Ir2Co2NiCu (P1)

This crystal was derived from Ir2Co3Cu (Cm; itself made from Co by substitution) by replacing 33.3% of the Co by Ni in an ordered pattern.

Structure relaxed by PBEsol in a DFT program. Relaxed separately: the machine-learned potential SevenNet-l3i5 and r2SCAN.

Computing times, on virtual CPUs of a shared Intel Xeon (Granite Rapids) server
Method | k-points | One run
PBEsol | 6×7×5 | 2.4 min on 16 CPUs
r2SCAN | 6×7×5 | 3.7 min on 16 CPUs
SevenNet-l3i5 | n/a | under 1 s on 1 CPU
One run is the wall time to compute the 12-atom cell from scratch, at fixed geometry with those k-points, plus any analysis of its bands, orbitals and charges, which differs between methods.

In a related crystal, the spin moment per atom still moved on a denser k-mesh. Bulk Ir2Co2NiCu was computed with parallel spins. At its relaxed geometry under PBEsol, one antiparallel start ends about 30 meV per magnetic atom higher, and no other order was tried.

data_Ir2Co2NiCu
_symmetry_space_group_name_H-M 'P1'
_symmetry_Int_Tables_number 1
_cell_length_a 4.908
_cell_length_b 5.277
_cell_length_c 6.561
_cell_angle_alpha 66.29
_cell_angle_beta 69.37
_cell_angle_gamma 74.51
loop_
_atom_site_label
_atom_site_fract_x
_atom_site_fract_y
_atom_site_fract_z
Co1 0.3877 0.9655 0.376
Co2 0.3862 0.4645 0.3768
Ni1 0.6153 0.0319 0.6304
Co3 0.61 0.5323 0.6272
Co4 0.0589 0.1451 0.683
Ni2 0.0539 0.6419 0.6887
Cu1 0.9488 0.855 0.3165
Cu2 0.949 0.355 0.3128
Ir1 0.2811 0.7005 0.9589
Ir2 0.2805 0.1989 0.9602
Ir3 0.7138 0.305 0.0335
Ir4 0.7147 0.8043 0.0359

Property | Method and value
Formation energy (eV/atom) | PBEsol gives 0.094, SevenNet-l3i5 gives 0.102
Spin moment per atom (μB) | PBEsol gives 0.75, r2SCAN gives 0.94
Volume per atom (Å³) | PBEsol gives 12.00, SevenNet-l3i5 gives 12.47
Bulk modulus (GPa) | SevenNet-l3i5 gives 216

It has no band gap in PBEsol, and the states at the Fermi level are mainly Co d and Ir d.

At 0 K, SevenNet-l3i5 finds no imaginary vibration in a supercell of 48 atoms. In PBEsol it is unstable against its elements.